Computed properties of HfFe4Zn2Ge (P4/mmm)

This crystal was modelled from HfRu4Zn2Ge (P4/mmm) by replacing Ru by Fe.

We optimised the atoms and lattice with plane-wave r2SCAN in our DFT code, keeping the symmetry. We then ran PBEsol+SOC (VASP) on the result. For comparison we relaxed it with PBEsol (our DFT code) and the machine-learned potential MACE-MPA-0.

Computing times, on virtual CPUs of a shared AMD EPYC server
Method | k-points | One run
r2SCAN (our DFT code) | 9×9×7 | 1.8 min on 1 CPU
PBEsol (our DFT code) | 9×9×7 | 71 s on 1 CPU
PBEsol+SOC (VASP) | 9×9×7 | not given
r2SCAN (our DFT code, second run) | 9×9×7 | 72 s on 1 CPU
MACE-MPA-0 | n/a | under 1 s on 1 CPU
One run is the wall time to compute the 8-atom cell from scratch, at fixed geometry with those k-points, plus any analysis of its bands, orbitals and charges, which differs between methods.

r2SCAN tends to overstate a metal's moments. The density of states is a broadened average over interpolated bands, and can be 20% or more from the value at the Fermi level itself. Bulk HfFe4Zn2Ge was computed with parallel spins. At its relaxed geometry under PBEsol, one antiparallel start ends within 15 meV per magnetic atom, so the true order is left open. That test may not hold for r2SCAN, which finds much larger moments.

The crystal is tetragonal (P4/mmm). Its primitive cell in extended XYZ format, in Å:
8
Lattice="4.3544 0 0 0 4.3544 0 0 0 5.7166" pbc="T T T"
Zn 0 0 2.858
Zn 2.177 2.177 0
Ge 2.177 2.177 2.858
Fe 0 2.177 1.611
Fe 0 2.177 4.105
Fe 2.177 0 1.611
Fe 2.177 0 4.105
Hf 0 0 0

At 0 K, r2SCAN finds almost no stiffness against one strain, though PBEsol finds no imaginary vibration at the zone centre. In r2SCAN it is unstable against its elements.

Property | r2SCAN | PBEsol | PBEsol+SOC | MACE-MPA-0
Formation energy (eV/atom) | 0.092 | −0.085 | n/a | −0.006
Spin moment per atom (μB) | 0.97 | 0.42 | 0.69 | n/a
Volume per atom (Å³) | 13.55 | 12.38 | n/a | 13.28
Bulk modulus (GPa) | n/a | 183 | n/a | 137
Density of states at E_F (states/eV per atom) | 0.71 | 1.02 | 0.95 | n/a
Shear modulus (GPa) | n/a | 82 | n/a | 48

It has no band gap in r2SCAN, and the states at the Fermi level are mainly Fe d.